Relaxed structures: FeCoAs

In FeCoAs, one Fe atom in 9 was replaced by Mn, Ni or Ru. All runs used one cell of 27 atoms, in which the atoms and the lattice relaxed.

FeCoAs (started in P-62m), spin-polarized, relaxed in r2SCAN (doubtful):
{"group": "P31m", "cell": {"a": 6.018, "c": 3.577}, "sites": [["As", "1a", 0, 0, 0.9999], ["As", "2b", "1/3", "2/3", 0.5004], ["Co", "3c", 0, 0.2539, 0.4998], ["Fe", "3c", 0, 0.5874, 0.9999]]}

Mn substituting for Fe in FeCoAs (P-62m), 1 in 9, spin-polarized, relaxed in PBEsol:
27
Lattice="2.947 5.1253 -3.5332 2.947 -5.1253 -3.5332 -5.8938 0 -3.533" pbc="T T T"
Fe -1.17 -2.062 -7.067
As 0.008 0 -7.073
Fe 2.384 0 -7.076
As 5.831 0 -7.068
Fe -1.17 2.062 -7.067
Co -2.189 -3.829 -5.321
As 0.006 -3.393 -5.298
As -2.935 -1.73 -5.314
As 2.949 -1.717 -5.287
Co 0.76 -1.294 -5.297
Co -1.505 0 -5.301
Co 4.375 0 -5.286
Co 0.76 1.294 -5.297
As -2.935 1.73 -5.314
As 2.949 1.717 -5.287
As 0.006 3.393 -5.298
Co -2.189 3.829 -5.321
Fe 1.734 -3.053 -3.529
Fe -1.187 -2.084 -3.536
Mn -3.488 0 -3.542
As -0.005 0 -3.525
Fe 2.374 0 -3.516
Fe -1.187 2.084 -3.536
Fe 1.734 3.053 -3.529
Co -1.52 0 -1.78
Co 0.753 -1.304 -1.748
Co 0.753 1.304 -1.748

Mn substituting for Fe in FeCoAs (P-62m), 1 in 9, spin-polarized, relaxed in r2SCAN (doubtful):
27
Lattice="3.0046 5.2214 -3.5802 3.0046 -5.2214 -3.5802 -6.0112 0 -3.5819" pbc="T T T"
Fe -1.201 -2.135 -7.161
As -0.002 0 -7.166
Fe 2.464 0 -7.154
As 5.978 0 -7.164
Fe -1.201 2.135 -7.161
Co -2.246 -3.902 -5.379
As -2.998 -1.756 -5.394
As 3.012 -1.756 -5.367
Co 0.771 -1.319 -5.361
Co -1.529 0 -5.378
Co 4.466 0 -5.377
Co 0.771 1.319 -5.361
As -2.998 1.756 -5.394
As 3.012 1.756 -5.367
Co -2.246 3.902 -5.379
As -0.009 -3.466 -5.349
As -0.009 3.466 -5.349
Fe 1.761 -3.066 -3.583
Fe -1.267 -2.145 -3.575
Mn -3.5 0 -3.583
As -0.016 0 -3.576
Fe 2.482 0 -3.585
Fe -1.267 2.145 -3.575
Fe 1.761 3.066 -3.583
Co 0.77 -1.318 -1.796
Co -1.54 0 -1.78
Co 0.77 1.318 -1.796

Ni substituting for Fe in FeCoAs (P-62m), 1 in 9, spin-polarized, relaxed in PBEsol:
27
Lattice="2.9496 5.1262 -3.5204 2.9496 -5.1262 -3.5204 -5.8979 0 -3.5193" pbc="T T T"
Fe -1.196 -2.053 -7.031
As 0.014 0 -7.04
Fe 2.389 0 -7.05
As 5.876 0 -7.046
Fe -1.196 2.053 -7.031
Co -2.204 -3.814 -5.29
As 0.004 -3.419 -5.305
As -2.948 -1.703 -5.252
As 2.955 -1.707 -5.275
Co 0.762 -1.306 -5.279
Co -1.5 0 -5.285
Co 4.396 0 -5.274
Co 0.762 1.306 -5.279
As -2.948 1.703 -5.252
As 2.955 1.707 -5.275
As 0.004 3.419 -5.305
Co -2.204 3.814 -5.29
Fe 1.751 -3.054 -3.521
Fe -1.169 -2.103 -3.527
Ni -3.549 0 -3.519
As -0.001 0 -3.519
Fe 2.382 0 -3.51
Fe -1.169 2.103 -3.527
Fe 1.751 3.054 -3.521
Co 0.75 -1.312 -1.756
Co -1.505 0 -1.765
Co 0.75 1.312 -1.756

Ni substituting for Fe in FeCoAs (P-62m), 1 in 9, spin-polarized, relaxed in r2SCAN:
27
Lattice="3.012 5.2042 -3.5568 3.012 -5.2042 -3.5568 -6.0214 0 -3.5547" pbc="T T T"
Fe -1.24 -2.129 -7.106
As 0.033 0 -7.116
Fe 2.474 0 -7.108
Fe -1.24 2.129 -7.106
As -0.001 -3.496 -5.366
Co -1.522 0 -5.376
As -0.001 3.496 -5.366
Co -2.249 -3.859 -5.331
As -3.011 -1.707 -5.292
As 3.015 -1.738 -5.343
Co 0.778 -1.332 -5.326
Co 4.495 0 -5.334
Co 0.778 1.332 -5.326
As -3.011 1.707 -5.292
As 3.015 1.738 -5.343
Co -2.249 3.859 -5.331
Fe 1.78 -3.078 -3.559
Fe -1.234 -2.141 -3.56
As -5.993 0 -3.552
Ni -3.609 0 -3.554
As -0.025 0 -3.555
Fe 2.452 0 -3.568
Fe -1.234 2.141 -3.56
Fe 1.78 3.078 -3.559
Co 0.775 -1.334 -1.789
Co 0.775 1.334 -1.789
Co -1.521 0 -1.736

Ru substituting for Fe in FeCoAs (P-62m), 1 in 9, spin-polarized, relaxed in PBEsol:
27
Lattice="2.9591 5.087 -3.5701 2.9591 -5.087 -3.5701 -5.9174 0 -3.5695" pbc="T T T"
Fe -1.191 -2.078 -7.15
Fe -1.191 2.078 -7.15
As 0.009 0 -7.14
Fe 2.389 0 -7.121
As 5.898 0 -7.13
As -2.96 -1.688 -5.389
As 2.956 -1.695 -5.358
Co 0.757 -1.297 -5.351
Co -1.489 0 -5.4
Co 0.757 1.297 -5.351
As -2.96 1.688 -5.389
As 2.956 1.695 -5.358
Co -2.207 -3.784 -5.339
As 0.004 -3.393 -5.319
Co 4.412 0 -5.342
As 0.004 3.393 -5.319
Co -2.207 3.784 -5.339
Fe 1.775 -3.023 -3.566
Fe -1.206 -2.05 -3.564
Ru -3.508 0 -3.57
As -0.022 0 -3.578
Fe 2.377 0 -3.59
Fe -1.206 2.05 -3.564
Fe 1.775 3.023 -3.566
Co 0.747 -1.296 -1.803
Co -1.49 0 -1.751
Co 0.747 1.296 -1.803

Ru substituting for Fe in FeCoAs (P-62m), 1 in 9, spin-polarized, relaxed in r2SCAN (doubtful):
27
Lattice="3.0199 5.1739 -3.6 3.0199 -5.1739 -3.6 -6.039 0 -3.5993" pbc="T T T"
As 0 0 -10.791
Fe -1.245 -2.154 -7.208
As -0.015 0 -7.197
Fe 2.494 0 -7.175
Fe -1.245 2.154 -7.208
Co -1.515 0 -5.456
Co -2.25 -3.857 -5.376
As 0.005 -3.462 -5.396
As -3.008 -1.707 -5.404
As 3.013 -1.735 -5.396
Co 0.773 -1.315 -5.402
Co 4.501 0 -5.405
Co 0.773 1.315 -5.402
As -3.008 1.707 -5.404
As 3.013 1.735 -5.396
As 0.005 3.462 -5.396
Co -2.25 3.857 -5.376
Fe 1.771 -3.031 -3.59
Fe -1.232 -2.107 -3.598
Ru -3.598 0 -3.597
As -0.035 0 -3.613
Fe 2.469 0 -3.628
Fe -1.232 2.107 -3.598
Fe 1.771 3.031 -3.59
Co 0.782 -1.31 -1.826
Co 0.782 1.31 -1.826
Co -1.51 0 -1.738
